Relaxed structures: Be2CdSe3

In Be2CdSe3, one Se atom in 12 (next to 3 Be and 1 Cd) was replaced by P or Cl. All runs used one cell of 24 atoms, in which the atoms and the lattice relaxed.

Be2CdSe3 (Fdd2), relaxed in r2SCAN (VASP):
{"group": "Fdd2", "cell": {"a": 7.824, "b": 23.39, "c": 10.776}, "sites": [["Be", "8a", 0, 0, 0.5012], ["Be", "8a", 0, 0, 0.9995], ["Be", "16b", 0.0015, 0.3351, 0.0028], ["Cd", "16b", 0.0056, 0.328, 0.5], ["Se", "16b", 0.0033, 0.2364, 0.3609], ["Se", "16b", 0.027, 0.0756, 0.8783], ["Se", "16b", 0.0285, 0.418, 0.8899]]}

P substituting for Se (next to 3 Be and 1 Cd) in Be2CdSe3 (Fdd2), 1 in 12, relaxed in r2SCAN (VASP):
24
Lattice="-3.8698 0.0216 -5.3308 3.9124 0.0014 -5.3616 -3.8609 -11.7084 0.0404" pbc="T T T"
Be -3.814 -11.68 -10.645
Se -4.034 -9.884 -9.369
Se 0.244 -1.755 -9.399
Be -1.949 -5.884 -8.07
Cd -1.834 -9.854 -7.967
Cd -1.953 -1.841 -7.994
Se -2.092 -7.598 -6.674
Se -1.721 -4.115 -6.734
Se -5.81 -11.378 -6.5
Se 1.991 -0.303 -6.542
Be 0.014 0.01 -5.362
Be -3.843 -7.838 -5.346
Cd -3.915 -4.03 -5.324
Be 0.046 -3.904 -5.287
Cd 0.123 -7.562 -5.222
Se -0.214 -1.909 -4.178
Se -3.631 -9.779 -4.135
Se -3.882 -6.172 -3.84
P 0.023 -5.48 -3.845
Be -1.895 -9.705 -2.671
Be -1.839 -5.85 -2.723
Be -1.944 -1.998 -2.685
Se -1.705 -7.773 -1.471
Se -2.164 -3.93 -1.5

P substituting for Se (next to 3 Be and 1 Cd) in Be2CdSe3 (Fdd2), 1 in 12, relaxed in PBEsol (VASP):
24
Lattice="-3.8372 0.0189 -5.2926 3.8855 -0.0016 -5.3276 -3.8306 -11.6085 0.0363" pbc="T T T"
Se -4.001 -9.801 -9.314
Se 0.25 -1.748 -9.34
Be -1.926 -5.842 -8.028
Cd -1.819 -9.772 -7.918
Cd -1.93 -1.836 -7.939
Se -1.696 -4.093 -6.684
Se -2.068 -7.536 -6.628
Se -5.76 -11.284 -6.458
Se 1.977 -0.309 -6.497
Be -3.814 -7.779 -5.311
Cd -3.882 -4.001 -5.295
Be 0.058 -3.862 -5.254
Be 0.018 0.008 -5.33
Cd 0.132 -7.485 -5.184
Se -3.601 -9.698 -4.111
Se -0.211 -1.895 -4.149
Se -3.848 -6.125 -3.813
P 0.022 -5.427 -3.81
Be -1.882 -9.619 -2.657
Be -1.831 -5.803 -2.705
Be -1.921 -1.987 -2.664
Se -1.693 -7.708 -1.465
Se -2.157 -3.9 -1.49
Be -3.825 -11.601 0.033

Cl substituting for Se (next to 3 Be and 1 Cd) in Be2CdSe3 (Fdd2), 1 in 12, relaxed in r2SCAN (VASP):
24
Lattice="-3.9913 -0.055 -5.2758 4.0619 -0.0612 -5.3255 -4.0212 -11.6512 -0.1012" pbc="T T T"
Se -4.159 -9.905 -9.555
Se 0.304 -1.861 -9.357
Cd -1.953 -9.901 -8.137
Be -1.926 -5.881 -7.962
Cd -1.923 -1.947 -7.954
Se -2.314 -7.681 -6.761
Se -5.956 -11.436 -6.597
Se -1.663 -4.176 -6.573
Se 2.087 -0.397 -6.516
Cd 0.09 -7.538 -5.655
Be -4.007 -7.927 -5.39
Cd -3.982 -4.058 -5.356
Be 0.148 -3.84 -5.309
Be 0.063 -0.068 -5.328
Se -3.757 -9.827 -4.198
Se -0.16 -1.956 -4.094
Se -4.161 -6.214 -3.865
Cl 0.338 -5.326 -3.803
Be -1.9 -9.741 -2.866
Be -2.006 -2.012 -2.703
Be -2.784 -6.047 -2.134
Se -1.597 -7.835 -1.691
Se -2.234 -3.967 -1.471
Be -3.989 -11.616 -0.165

Cl substituting for Se (next to 3 Be and 1 Cd) in Be2CdSe3 (Fdd2), 1 in 12, relaxed in PBEsol (VASP):
24
Lattice="-3.9519 -0.0544 -5.2543 4.0202 -0.0615 -5.3025 -3.9795 -11.5473 -0.1021" pbc="T T T"
Se -4.118 -9.798 -9.52
Se 0.3 -1.833 -9.312
Cd -1.937 -9.822 -8.101
Be -1.919 -5.832 -7.945
Cd -1.907 -1.928 -7.915
Se -2.301 -7.619 -6.735
Se -5.891 -11.329 -6.564
Se -1.642 -4.145 -6.555
Se 2.068 -0.398 -6.479
Cd 0.087 -7.467 -5.658
Be -3.973 -7.859 -5.35
Cd -3.932 -4.009 -5.331
Be 0.152 -3.824 -5.282
Be 0.07 -0.073 -5.309
Se -3.718 -9.745 -4.174
Se -0.16 -1.946 -4.077
Se -4.119 -6.157 -3.858
Cl 0.311 -5.304 -3.789
Be -1.882 -9.65 -2.85
Be -1.976 -1.998 -2.688
Be -2.762 -5.98 -2.127
Se -1.575 -7.762 -1.679
Se -2.202 -3.925 -1.464
Be -3.942 -11.503 -0.175
